CsRbH2Te2 (Pm)

CsRbH2Te2 was modelled from CsRbH2Se2 (Pm) by replacing Se by Te.

r2SCAN: meta-GGA DFT (our DFT code), gave the structure
HSE06: hybrid DFT (VASP), at the r2SCAN geometry
PBEsol: plane-wave DFT (our DFT code), relaxed for itself

Computing times, on virtual CPUs of a shared Intel Xeon server
Method | k-points | One run
r2SCAN (our DFT code) | 5×4×3 | 2.2 min on 1 CPU
PBEsol (our DFT code) | 5×4×3 | 60 s on 1 CPU
r2SCAN+SOC (our DFT code) | 5×4×3 | 2.3 min on 2 CPUs
DD-PBE0 (VASP) | 3×3×2 | not given
HSE06 (VASP) | 3×3×2 | not given
RPA@r2SCAN (VASP) | n/a | not given
One run is the wall time to compute the 6-atom cell from scratch, at fixed geometry with those k-points, plus any analysis of its bands, orbitals and charges, which differs between methods. One run of DD-PBE0 (VASP) leaves out the run for its permittivity. Semilocal runs correct the energies, forces and stresses of HSE06 (VASP) for a coarse k-mesh, and a single run's time leaves them out. The RPA's time for a cell covers about twenty starts of its program, on the primitive cell and several k-meshes, which count as one run.

Spin-orbit coupling is left out of the properties listed below, though the crystal holds Te. The HSE06 k-mesh is coarse, which can put its gap about 0.05 eV off.

Property | r2SCAN | HSE06 | PBEsol
Band gap (eV) | 2.93 | 3.32 | 2.33
Formation energy (eV/atom) | −0.662 | n/a | −0.517
Volume per atom (Å³) | 37.90 | n/a | 35.52
Harmonic-mean electron mass (m_e) | n/a | 0.382 | 0.438
Harmonic-mean hole mass (m_e) | 0.82 | 0.79 | 0.66
Long-wavelength refractive index | 1.77 | n/a | 1.89

In r2SCAN the gap is direct; the valence edge is mainly Te p. The hybrid DD-PBE0 in the program VASP disagrees on the band gap, giving 4.43 eV. PBEsol in the program GPAW has no result, as its relaxation didn't settle in 14 steps. LDA in the program GPAW has no result, as its relaxation didn't settle in 14 steps. The cohesive energies that follow leave out zero-point motion and spin-orbit coupling. Auxiliary-field quantum Monte Carlo (AFQMC, in our DFT code with VASP) gives a cohesive energy of 2.50 ± 0.05 eV/atom at the r2SCAN geometry, while PBEsol gives 2.49, r2SCAN gives 2.43, Hartree-Fock gives 1.61 and the RPA on Hartree-Fock's orbitals gives 2.28.

At 0 K, r2SCAN finds a vibration that is very soft or unstable. The RPA's numerical error is about 5 meV per atom in a crystal with a clear gap and 15 in one without, or at times three times that, so it doesn't resolve smaller differences. In RPA@r2SCAN (VASP), at the r2SCAN geometry, this crystal's formation energy from the elements is −0.658 eV/atom.

data_CsRbH2Te2
_symmetry_space_group_name_H-M 'Pm'
_symmetry_Int_Tables_number 6
_cell_length_a 5.078
_cell_length_b 5.906
_cell_length_c 7.787
_cell_angle_alpha 90
_cell_angle_beta 103.16
_cell_angle_gamma 90
loop_
_atom_site_label
_atom_site_fract_x
_atom_site_fract_y
_atom_site_fract_z
H1 0.7173 0 0.3628
H2 0.7893 0.5 0.1413
Te1 0.0062 0 0.5163
Te2 0.4861 0.5 0.0026
Rb1 0.5026 0.5 0.5053
Cs1 0.9909 0 0.0122